Relaxed structures: Np

Films of Np with (001) faces were cut to different thicknesses. Each has the bulk's composition, and bare surfaces. The in-plane lattice was held at the bulk's, and all atoms relaxed.

Np (Pnma), relaxed in r2SCAN:
{"group": "Pnma", "cell": {"a": 6.584, "b": 4.631, "c": 4.768}, "sites": [["Np", "4c", 0.0492, 0.25, 0.2236], ["Np", "4c", 0.181, 0.75, 0.3704]]}

Np (Pnma), relaxed in LDA+SOC:
{"group": "Pnma", "cell": {"a": 6.481, "b": 4.574, "c": 4.723}, "sites": [["Np", "4c", 0.0404, 0.25, 0.2144], ["Np", "4c", 0.1814, 0.75, 0.3542]]}

The (001) surface of Np (Pnma), 3.5 Å film, relaxed in r2SCAN:
6
Lattice="6.5816 0 0 0 4.6306 0 0 0 16.7055" pbc="T T F"
Np 4.974 1.158 6.871
Np 1.321 3.473 7.545
Np 0.573 1.158 7.791
Np 3.864 1.158 8.914
Np 4.612 3.473 9.16
Np 1.684 1.158 9.834

The (001) surface of Np (Pnma), 3.5 Å film, relaxed in PBEsol:
6
Lattice="6.492 0 0 0 4.6031 0 0 0 16.7055" pbc="T T F"
Np 4.831 1.151 6.876
Np 1.383 3.452 7.6
Np 0.56 1.151 7.747
Np 3.806 1.151 8.959
Np 4.629 3.452 9.106
Np 1.585 1.151 9.829

The (001) surface of Np (Pnma), 3.5 Å film, relaxed in LDA+SOC:
6
Lattice="6.4818 0 0 0 4.5753 0 0 0 16.7055" pbc="T T F"
Np 4.802 1.144 6.853
Np 1.419 3.432 7.616
Np 0.544 1.144 7.75
Np 3.785 1.144 8.955
Np 4.659 3.432 9.09
Np 1.561 1.144 9.852

The (001) surface of Np (Pnma), 5.9 Å film, relaxed in r2SCAN:
10
Lattice="6.5816 0 0 0 4.6306 0 0 0 19.0652" pbc="T T F"
Np 5.328 1.158 6.741
Np 1.178 3.473 7.787
Np 0.434 1.158 8.34
Np 3.715 1.158 8.42
Np 4.635 3.473 8.844
Np 1.946 1.158 10.221
Np 2.866 3.473 10.645
Np 6.147 3.473 10.726
Np 5.404 1.158 11.278
Np 1.253 3.473 12.325

The (001) surface of Np (Pnma), 5.9 Å film, relaxed in PBEsol:
10
Lattice="6.492 0 0 0 4.6031 0 0 0 19.0652" pbc="T T F"
Np 5.267 1.151 6.735
Np 1.174 3.452 7.824
Np 0.402 1.151 8.399
Np 3.613 1.151 8.393
Np 4.564 3.452 8.78
Np 1.928 1.151 10.286
Np 2.879 3.452 10.673
Np 6.089 3.452 10.666
Np 5.318 1.151 11.241
Np 1.225 3.452 12.33

The (001) surface of Np (Pnma), 5.9 Å film, relaxed in LDA+SOC:
10
Lattice="6.4818 0 0 0 4.5753 0 0 0 19.0652" pbc="T T F"
Np 5.273 1.144 6.708
Np 1.167 3.432 7.845
Np 3.554 1.144 8.32
Np 0.367 1.144 8.457
Np 4.511 3.432 8.761
Np 1.97 1.144 10.305
Np 6.115 3.432 10.608
Np 2.928 3.432 10.745
Np 5.315 1.144 11.22
Np 1.209 3.432 12.357

The (001) surface of Np (Pnma), 8.3 Å film, relaxed in r2SCAN:
14
Lattice="6.5816 0 0 0 4.6306 0 0 0 21.4249" pbc="T T F"
Np 5.337 1.158 6.71
Np 1.125 3.473 7.832
Np 3.645 1.158 8.294
Np 0.382 1.158 8.376
Np 4.537 3.473 8.854
Np 2.052 1.158 10.163
Np 6.245 3.473 10.606
Np 2.954 3.473 10.819
Np 5.342 1.158 11.262
Np 1.246 3.473 12.571
Np 3.672 1.158 13.049
Np 0.355 1.158 13.13
Np 4.416 3.473 13.593
Np 2.046 1.158 14.715

The (001) surface of Np (Pnma), 8.3 Å film, relaxed in PBEsol:
14
Lattice="6.492 0 0 0 4.6031 0 0 0 21.4249" pbc="T T F"
Np 5.284 1.151 6.727
Np 1.134 3.452 7.965
Np 3.538 1.151 8.265
Np 0.344 1.151 8.474
Np 4.433 3.452 8.793
Np 2.057 1.151 10.264
Np 6.215 3.452 10.521
Np 2.969 3.452 10.904
Np 5.303 1.151 11.161
Np 1.187 3.452 12.632
Np 3.59 1.151 12.951
Np 0.292 1.151 13.16
Np 4.38 3.452 13.46
Np 2.038 1.151 14.698

The (001) surface of Np (Pnma), 8.3 Å film, relaxed in LDA+SOC:
14
Lattice="6.4818 0 0 0 4.5753 0 0 0 21.4249" pbc="T T F"
Np 5.282 1.144 6.703
Np 1.146 3.432 7.929
Np 3.514 1.144 8.245
Np 0.321 1.144 8.5
Np 4.436 3.432 8.784
Np 2.055 1.144 10.263
Np 6.214 3.432 10.545
Np 2.973 3.432 10.88
Np 5.296 1.144 11.162
Np 1.196 3.432 12.641
Np 3.562 1.144 12.925
Np 0.273 1.144 13.18
Np 4.387 3.432 13.496
Np 2.041 1.144 14.722
